Monoclinic InHf5N4 from first principles

This crystal was derived from ScHf5N4 (C2/m) by replacing Sc by In.

Method
Structure relaxed by r2SCAN in the program VASP. Relaxed separately: the machine-learned potential PET-OMat-S.

Computing times, on virtual CPUs of a shared Intel Xeon server
Method | k-points | One run
r2SCAN (VASP) | 10×5×10 | not given
r2SCAN (GPAW) | 10×5×10 | 31 min on 8 CPUs
TM (VASP) | 10×5×10 | not given
PET-OMat-S | n/a | under 1 s on 1 CPU
One run is the wall time to compute the 10-atom cell from scratch, at fixed geometry with those k-points, plus any analysis of its bands, orbitals and charges, which differs between methods.

The density of states is a broadened average over interpolated bands, and can be 20% or more from the value at the Fermi level itself.

Structure
data_InHf5N4
_symmetry_space_group_name_H-M 'C2/m'
_symmetry_Int_Tables_number 12
_cell_length_a 14.155
_cell_length_b 3.198
_cell_length_c 6.379
_cell_angle_alpha 90
_cell_angle_beta 102.26
_cell_angle_gamma 90
loop_
_atom_site_label
_atom_site_fract_x
_atom_site_fract_y
_atom_site_fract_z
N1 0.1657 0 0.0787
N2 0.5002 0 0.254
In1 0 0 0
Hf1 0 0 0.5
Hf2 0.3299 0 0.6701
Hf3 0.3318 0 0.1617

Stability
At 0 K, PET-OMat-S finds no imaginary vibration in a supercell of 80 atoms.

Properties
Formation energy (eV/atom): r2SCAN gives −1.022, PET-OMat-S gives −0.884
Volume per atom (Å³): r2SCAN gives 14.11, PET-OMat-S gives 14.34
Bulk modulus (GPa): PET-OMat-S gives 175
Density of states at E_F (states/eV per atom): r2SCAN gives 0.56

It has no band gap in r2SCAN, and the states at the Fermi level are mainly Hf d.